Computed properties of BaSnHf2O6 (Amm2)

BaSnHf2O6 was modelled from BaPbZr2O6 (Amm2; itself made from PbZrO3 by substitution) by replacing Zr by Hf, then replacing Pb by Sn.

Method
PBE: plane-wave DFT (GPAW), gave the structure
PBE0@PBE: hybrid DFT (GPAW), at the PBE geometry
MACE-MPA-0+D3(BJ): machine-learned potential, relaxed for itself

Computing times, on virtual CPUs of a shared server
Method | k-points | One run
PBE (GPAW) | 3×6×6 | 5.1 min on 2 CPUs
PBE0@PBE (GPAW) | 2×4×4 | 4.9 min on 4 CPUs
MACE-MPA-0+D3(BJ) | n/a | under 1 s on 1 CPU
One run is the wall time to compute the 10-atom cell from scratch, at fixed geometry with those k-points, plus any analysis of its bands, orbitals and charges, which differs between methods.

Structure
data_BaSnHf2O6
_symmetry_space_group_name_H-M 'Amm2'
_symmetry_Int_Tables_number 38
_cell_length_a 8.362
_cell_length_b 5.913
_cell_length_c 6.006
_cell_angle_alpha 90
_cell_angle_beta 90
_cell_angle_gamma 90
loop_
_atom_site_label
_atom_site_fract_x
_atom_site_fract_y
_atom_site_fract_z
O1 0.2504 0.2613 0.2888
O2 0 0 0.5637
O3 0.5 0 0.526
Hf1 0.2498 0 0.5141
Ba1 0.5 0 0.0149
Sn1 0 0 0.9258

Hf has 6 O at 2.05 to 2.17 Å.

Properties
Band gap (eV): PBE gives 3.48, PBE0@PBE gives 5.23
Formation energy (eV/atom): PBE gives −2.873, MACE-MPA-0+D3(BJ) gives −3.180
Volume per atom (Å³): PBE gives 14.85, MACE-MPA-0+D3(BJ) gives 14.56

In PBE the gap is nearly direct; the valence edge is mainly O p and Sn s; the conduction edge is mainly Sn p and O p.

Stability
At 0 K, MACE-MPA-0+D3(BJ) finds it unstable, with imaginary vibration at the zone centre (down to 66i cm⁻¹).